Relaxed structures: Y8SbTe4Se3

One point defect at a time was put into Y8SbTe4Se3: Se vacancy; Y vacancy (next to 3 Se and 3 Te); C interstitial. The perfect cell has 32 atoms. Its lattice was held, and the atoms relaxed.

Y8SbTe4Se3 (R-3m), relaxed in r2SCAN:
{"group": "R-3m", "cell": {"a": 8.487, "c": 21.099}, "sites": [["Sb", "3a", 0, 0, 0], ["Se", "9e", 0, 0.5, 0], ["Te", "3b", 0, 0, 0.5], ["Te", "9d", 0, 0.5, 0.5], ["Y", "6c", 0, 0, 0.2618], ["Y", "18h", 0.0118, 0.5059, 0.2594]]}

Y8SbTe4Se3 (R-3m), relaxed in PBEsol:
{"group": "R-3m", "cell": {"a": 8.366, "c": 20.841}, "sites": [["Sb", "3a", 0, 0, 0], ["Se", "9e", 0, 0.5, 0], ["Te", "3b", 0, 0, 0.5], ["Te", "9d", 0, 0.5, 0.5], ["Y", "6c", 0, 0, 0.2613], ["Y", "18h", 0.0124, 0.5062, 0.2589]]}

A neutral Se vacancy in Y8SbTe4Se3 (R-3m), 32-atom cell, relaxed in r2SCAN:
{"group": "C2/m", "cell": {"a": 14.7, "b": 8.487, "c": 14.895, "beta": 109.21}, "sites": [["Sb", "2a", 0, 0, 0], ["Sb", "2d", 0, 0.5, 0.5], ["Se", "2b", 0, 0.5, 0], ["Se", "4e", 0.25, 0.25, 0], ["Se", "4f", 0.25, 0.25, 0.5], ["Te", "4i", 0.2484, 0.5, 0.7452], ["Te", "4i", 0.25, 0, 0.7497], ["Te", "8j", 0.0003, 0.2498, 0.7508], ["Y", "4i", 0.1287, 0, 0.3932], ["Y", "4i", 0.1303, 0.5, 0.8907], ["Y", "4i", 0.1348, 0.5, 0.3894], ["Y", "4i", 0.1359, 0, 0.889], ["Y", "8j", 0.1211, 0.2383, 0.6102], ["Y", "8j", 0.1241, 0.2578, 0.113]]}

A neutral Se vacancy in Y8SbTe4Se3 (R-3m), 32-atom cell, relaxed in PBEsol:
{"group": "C2/m", "cell": {"a": 14.49, "b": 8.366, "c": 14.71, "beta": 109.17}, "sites": [["Sb", "2a", 0, 0, 0], ["Sb", "2d", 0, 0.5, 0.5], ["Se", "2b", 0, 0.5, 0], ["Se", "4e", 0.25, 0.25, 0], ["Se", "4f", 0.25, 0.25, 0.5], ["Te", "4i", 0.2487, 0.5, 0.7458], ["Te", "4i", 0.2497, 0, 0.7494], ["Te", "8j", 0.0002, 0.2494, 0.7502], ["Y", "4i", 0.1299, 0.5, 0.89], ["Y", "4i", 0.13, 0, 0.3919], ["Y", "4i", 0.1353, 0.5, 0.3887], ["Y", "4i", 0.1361, 0, 0.8883], ["Y", "8j", 0.123, 0.2405, 0.6119], ["Y", "8j", 0.1243, 0.2586, 0.1136]]}

A neutral Y vacancy (next to 3 Se and 3 Te) in Y8SbTe4Se3 (R-3m), 32-atom cell, relaxed in r2SCAN:
{"group": "R3m", "cell": {"a": 8.487, "c": 42.198}, "sites": [["Sb", "3a", 0, 0, 0.4995], ["Sb", "3a", 0, 0, 0.9987], ["Se", "9b", 0.006, 0.503, 0.5001], ["Se", "9b", 0.1678, 0.3357, 0.3339], ["Te", "3a", 0, 0, 0.2489], ["Te", "3a", 0, 0, 0.7497], ["Te", "9b", 0.001, 0.5005, 0.7497], ["Te", "9b", 0.0034, 0.5017, 0.2502], ["Y", "3a", 0, 0, 0.3703], ["Y", "3a", 0, 0, 0.6308], ["Y", "3a", 0, 0, 0.8721], ["Y", "9b", 0.0043, 0.5022, 0.3716], ["Y", "9b", 0.0098, 0.5049, 0.8699], ["Y", "9b", 0.1708, 0.3415, 0.4618], ["Y", "9b", 0.1749, 0.3499, 0.9626]]}

A neutral Y vacancy (next to 3 Se and 3 Te) in Y8SbTe4Se3 (R-3m), 32-atom cell, relaxed in PBEsol:
{"group": "R3m", "cell": {"a": 8.366, "c": 41.682}, "sites": [["Sb", "3a", 0, 0, 0.001], ["Sb", "3a", 0, 0, 0.5005], ["Se", "9b", 0.0003, 0.5002, 0.9995], ["Se", "9b", 0.1673, 0.3346, 0.8338], ["Te", "3a", 0, 0, 0.2504], ["Te", "3a", 0, 0, 0.7508], ["Te", "9b", 0.1682, 0.3364, 0.0832], ["Te", "9b", 0.1689, 0.3377, 0.5831], ["Y", "3a", 0, 0, 0.1287], ["Y", "3a", 0, 0, 0.3693], ["Y", "3a", 0, 0, 0.6289], ["Y", "9b", 0.0102, 0.5051, 0.8716], ["Y", "9b", 0.0149, 0.5075, 0.3711], ["Y", "9b", 0.1698, 0.3395, 0.9617], ["Y", "9b", 0.1721, 0.3442, 0.4631]]}

A neutral C interstitial in Y8SbTe4Se3 (R-3m), 32-atom cell, relaxed in r2SCAN:
33
Lattice="-4.2435 7.35 0 4.2435 7.35 0 -4.2435 2.45 -14.0661" pbc="T T T"
Se -6.356 13.47 -14.059
Se -4.237 9.83 -14.023
Sb -0.028 9.816 -13.977
Se -2.144 13.454 -14.023
Y -4.179 5.051 -12.46
Y -2.22 8.444 -12.46
Y -6.285 8.529 -12.46
Y -4.33 12.3 -12.503
Te -2.136 11.033 -10.859
Te -2.13 3.632 -10.474
Te 0.033 7.379 -10.474
Te -4.292 7.378 -10.401
Y -2.117 6.123 -8.626
Y -3.945 9.921 -8.521
Y -0.234 9.935 -8.462
Y -2.077 13.156 -8.521
C -2.093 11.008 -7.848
Se -6.317 8.547 -6.991
Sb -0.168 4.997 -6.794
Se -4.015 5.072 -6.823
Se -2.156 8.291 -6.823
Y -2.03 10.972 -5.584
Y -2.202 3.561 -5.307
Y -4.284 7.374 -5.264
Y 0.058 7.477 -5.307
Te 0.037 2.495 -3.425
Te -2.101 6.113 -3.393
Te 2.101 6.07 -3.425
Te -0.068 9.84 -3.411
Y 2.064 8.608 -1.572
Y -2.084 8.609 -1.486
Y -0.01 12.201 -1.486
Y 0.01 4.894 -1.409

A neutral C interstitial in Y8SbTe4Se3 (R-3m), 32-atom cell, relaxed in PBEsol:
33
Lattice="-4.1828 7.2449 0 4.1828 7.2449 0 -4.1828 2.415 -13.894" pbc="T T T"
Se -4.147 9.685 -13.822
Sb 0.009 9.655 -13.823
Se -2.095 13.239 -13.822
Y -4.096 4.943 -12.309
Y -2.146 8.321 -12.309
Y -6.17 8.392 -12.301
Y -4.269 12.124 -12.303
Te -2.096 10.87 -10.661
Te -2.14 3.541 -10.323
Te -4.188 7.248 -10.325
Te 0.046 7.328 -10.323
Y -2.072 6.026 -8.544
Y -4.014 9.66 -8.434
Y -2.007 13.136 -8.434
Y -0.398 9.89 -8.304
C -2.353 11.018 -7.617
Se -2.102 1.214 -6.985
Sb -0.04 4.853 -6.783
Se -3.973 4.983 -6.755
Se -2.119 8.194 -6.755
Y -1.986 10.806 -5.361
Y -2.134 3.486 -5.279
Y 0.097 7.35 -5.279
Y -4.268 7.294 -5.247
Te 0.049 2.448 -3.368
Te -2.059 6.019 -3.42
Te 2.087 5.978 -3.368
Te -0.003 9.662 -3.373
Y -2.006 8.45 -1.501
Y 2.056 8.473 -1.537
Y 0.045 12.002 -1.501
Y -0.009 4.835 -1.407
Se -2.068 10.854 -0.021
